Computed properties of Fe3Pt2 (P4/mmm)

Fe3Pt2 was modelled from Fe3Ni2 (P4/mmm) by replacing Ni by Pt.

How was it computed?
VASP relaxed the cell in PBE, with PBE PAW potentials (Fe, Pt), a 450 eV cutoff, Gaussian smearing of 0.1 eV. That geometry also served for LDA (Quantum ESPRESSO). A copy was also relaxed with the machine-learned potential SevenNet-l3i5.

Computing times, on virtual CPUs of a shared server
Method | k-points | One run
PBE (VASP) | 13×13×2 | not given
LDA (Quantum ESPRESSO) | 13×13×2 | 14 min on 16 CPUs
SevenNet-l3i5 | n/a | under 1 s on 1 CPU
One run is the wall time to compute the 10-atom cell from scratch, at fixed geometry with those k-points, plus any analysis of its bands, orbitals and charges, which differs between methods.

The density of states is a broadened average over interpolated bands, and can be 20% or more from the value at the Fermi level itself. The spins were started parallel, and another order may lie lower.

Where are the atoms?
The crystal is tetragonal (P4/mmm). Its primitive cell in POSCAR format:
Fe3Pt2
1.0
0 0 2.7515
-2.7515 0 0
0 -17.9316 0
Fe Pt
6 4
Direct
0 0 0.9144
0 0 0.0856
0 0 0.292
0 0 0.5
0 0 0.708
0.5 0.5 0
0.5 0.5 0.187
0.5 0.5 0.396
0.5 0.5 0.604
0.5 0.5 0.813

What does the calculation predict?
Property | PBE | SevenNet-l3i5 | LDA
Formation energy (eV/atom) | −0.168 | −0.225 | n/a
Spin moment per atom (μB) | 1.84 | n/a | 1.52
Volume per atom (Å³) | 13.58 | 13.51 | n/a
Bulk modulus (GPa) | n/a | 76 | n/a
Density of states at E_F (states/eV per atom) | 0.71 | n/a | 1.27

It has no band gap in PBE, and the states at the Fermi level are mainly Fe d. The force field EAM has no result, as it relaxes the crystal to another structure.

What is known of its stability?
At 0 K, SevenNet-l3i5 finds no imaginary vibration at the zone centre.